Relaxed structures: TiTaNbRh

Films of TiTaNbRh with (110) faces were cut to different thicknesses. Each has the bulk's composition, and bare surfaces. The in-plane lattice was held at the bulk's, and all atoms relaxed.

TiTaNbRh (P4mm), relaxed in PBEsol (VASP):
{"group": "P4mm", "cell": {"a": 3.172, "c": 6.383}, "sites": [["Nb", "1b", 0.5, 0.5, 0.7514], ["Rh", "1b", 0.5, 0.5, 0.2448], ["Ta", "1a", 0, 0, 0.4906], ["Ti", "1a", 0, 0, 0]]}

The (110) surface of TiTaNbRh (P4mm), 4.5 Å film, relaxed in r2SCAN (VASP):
8
Lattice="6.463 0 0 0 4.5143 0 0 0 15.2433" pbc="T T F"
Nb 1.63 0 6.516
Ta 3.28 2.257 6.565
Ti 6.451 2.257 6.566
Rh 4.882 0 6.697
Rh 4.882 2.257 8.547
Ta 3.28 0 8.678
Ti 6.451 0 8.678
Nb 1.63 2.257 8.728

The (110) surface of TiTaNbRh (P4mm), 4.5 Å film, relaxed in PBEsol (VASP):
8
Lattice="6.3834 0 0 0 4.4863 0 0 0 15.2433" pbc="T T F"
Nb 1.603 0 6.533
Ta 3.239 2.243 6.565
Ti 6.374 2.243 6.565
Rh 4.827 0 6.701
Rh 4.827 2.243 8.542
Ta 3.239 0 8.678
Ti 6.374 0 8.678
Nb 1.603 2.243 8.71

The (110) surface of TiTaNbRh (P4mm), 6.7 Å film, relaxed in r2SCAN (VASP):
12
Lattice="6.463 0 0 0 4.5143 0 0 0 17.4866" pbc="T T F"
Nb 1.627 0 6.39
Ta 3.278 2.257 6.568
Ti 6.459 2.257 6.555
Rh 4.881 0 6.704
Ti 0.013 0 8.743
Ta 3.253 0 8.743
Nb 1.627 2.257 8.743
Rh 4.883 2.257 8.743
Rh 4.881 0 10.783
Ta 3.278 2.257 10.918
Ti 6.459 2.257 10.931
Nb 1.627 0 11.097

The (110) surface of TiTaNbRh (P4mm), 6.7 Å film, relaxed in PBEsol (VASP):
12
Lattice="6.3834 0 0 0 4.4863 0 0 0 17.4866" pbc="T T F"
Nb 1.601 0 6.422
Ta 3.239 2.243 6.583
Ti 6.382 2.243 6.568
Rh 4.826 0 6.712
Ti 0.018 0 8.743
Ta 3.21 0 8.743
Nb 1.595 2.243 8.743
Rh 4.827 2.243 8.743
Rh 4.826 0 10.775
Ta 3.239 2.243 10.904
Ti 6.382 2.243 10.919
Nb 1.601 0 11.065

The (110) surface of TiTaNbRh (P4mm), 9.0 Å film, relaxed in r2SCAN (VASP):
16
Lattice="6.463 0 0 0 4.5143 0 0 0 19.73" pbc="T T F"
Nb 1.637 0 6.424
Ta 3.301 2.257 6.55
Ti 6.434 2.257 6.532
Rh 4.885 0 6.708
Ti 0.001 0 8.731
Ta 3.281 0 8.727
Nb 1.613 2.257 8.704
Rh 4.871 2.257 8.76
Nb 1.613 0 11.026
Rh 4.871 0 10.97
Ti 0.001 2.257 10.999
Ta 3.281 2.257 11.003
Rh 4.885 2.257 13.022
Ta 3.301 0 13.18
Ti 6.434 0 13.197
Nb 1.637 2.257 13.306

The (110) surface of TiTaNbRh (P4mm), 9.0 Å film, relaxed in PBEsol (VASP):
16
Lattice="6.3834 0 0 0 4.4863 0 0 0 19.73" pbc="T T F"
Nb 1.609 0 6.46
Ta 3.26 2.243 6.571
Ti 6.36 2.243 6.553
Rh 4.829 0 6.718
Ti 0.005 0 8.737
Ta 3.237 0 8.738
Nb 1.585 2.243 8.715
Rh 4.817 2.243 8.767
Nb 1.585 0 11.015
Rh 4.817 0 10.963
Ti 0.005 2.243 10.993
Ta 3.237 2.243 10.992
Rh 4.829 2.243 13.012
Ta 3.26 0 13.159
Ti 6.36 0 13.177
Nb 1.609 2.243 13.27
